Relaxed structures: AuTi3

Films of AuTi3 with (111) faces were cut to different thicknesses. Each has the bulk's composition, and bare surfaces. The in-plane lattice was held at the bulk's, and all atoms relaxed.

The (111) surface of AuTi3 (Pm-3m), 7.0 Å film, relaxed in PBEsol (Quantum ESPRESSO):
12
Lattice="5.6813 0 0 -2.8407 4.9202 0 0 0 17.6404" pbc="T T F"
Au 2.841 1.64 6.542
Ti 0 1.664 6.514
Ti -1.399 4.088 6.514
Ti 1.399 4.088 6.514
Ti 1.42 0.82 8.82
Ti 4.261 0.82 8.82
Au 0 3.28 8.82
Ti 2.841 3.28 8.82
Au 0 0 11.098
Ti -1.399 2.472 11.127
Ti 1.399 2.472 11.127
Ti 0 4.896 11.127

The (111) surface of AuTi3 (Pm-3m), 9.3 Å film, relaxed in PBEsol (Quantum ESPRESSO):
16
Lattice="5.6813 0 0 -2.8407 4.9202 0 0 0 19.9606" pbc="T T F"
Au 2.841 1.64 6.548
Ti 0 1.662 6.513
Ti -1.401 4.089 6.513
Ti 1.401 4.089 6.513
Ti 1.401 0.809 8.812
Ti 4.28 0.809 8.812
Au 0 3.28 8.826
Ti 2.841 3.303 8.812
Au 0 0 11.135
Ti -1.401 2.471 11.149
Ti 1.401 2.471 11.149
Ti 0 4.898 11.149
Ti 0 1.618 13.447
Au 2.841 1.64 13.412
Ti -1.44 4.111 13.447
Ti 1.44 4.111 13.447

The (111) surface of AuTi3 (Pm-3m), 11.6 Å film, relaxed in PBEsol (Quantum ESPRESSO):
20
Lattice="5.6813 0 0 -2.8407 4.9202 0 0 0 22.2808" pbc="T T F"
Ti 0 1.664 6.517
Ti -1.4 4.088 6.517
Ti 1.4 4.088 6.517
Au 2.841 1.64 6.551
Ti 1.402 0.81 8.811
Ti 4.279 0.81 8.811
Au 0 3.28 8.829
Ti 2.841 3.301 8.811
Au 0 0 11.14
Ti 2.841 0 11.14
Ti -1.42 2.46 11.14
Ti 1.42 2.46 11.14
Ti 0 1.619 13.47
Au 2.841 1.64 13.452
Ti -1.438 4.111 13.47
Ti 1.438 4.111 13.47
Au 0 3.28 15.73
Ti 1.441 0.832 15.764
Ti 4.241 0.832 15.764
Ti 2.841 3.257 15.764

The (111) surface of AuTi3 (Pm-3m), 13.9 Å film, relaxed in PBEsol (Quantum ESPRESSO):
24
Lattice="5.6813 0 0 -2.8407 4.9202 0 0 0 24.601" pbc="T T F"
Au 2.841 1.64 6.549
Ti 0 1.661 6.515
Ti -1.403 4.09 6.515
Ti 1.403 4.09 6.515
Ti 1.403 0.81 8.816
Ti 4.278 0.81 8.816
Au 0 3.28 8.824
Ti 2.841 3.3 8.816
Au 0 0 11.144
Ti -1.42 2.46 11.139
Ti 1.42 2.46 11.139
Ti 0 4.919 11.139
Ti 0 1.641 13.462
Au 2.841 1.64 13.457
Ti -1.42 4.1 13.462
Ti 1.42 4.1 13.462
Ti 1.437 0.83 15.785
Ti 4.244 0.83 15.785
Au 0 3.28 15.777
Ti 2.841 3.261 15.785
Au 0 0 18.052
Ti -1.403 2.47 18.086
Ti 1.403 2.47 18.086
Ti 0 4.9 18.086
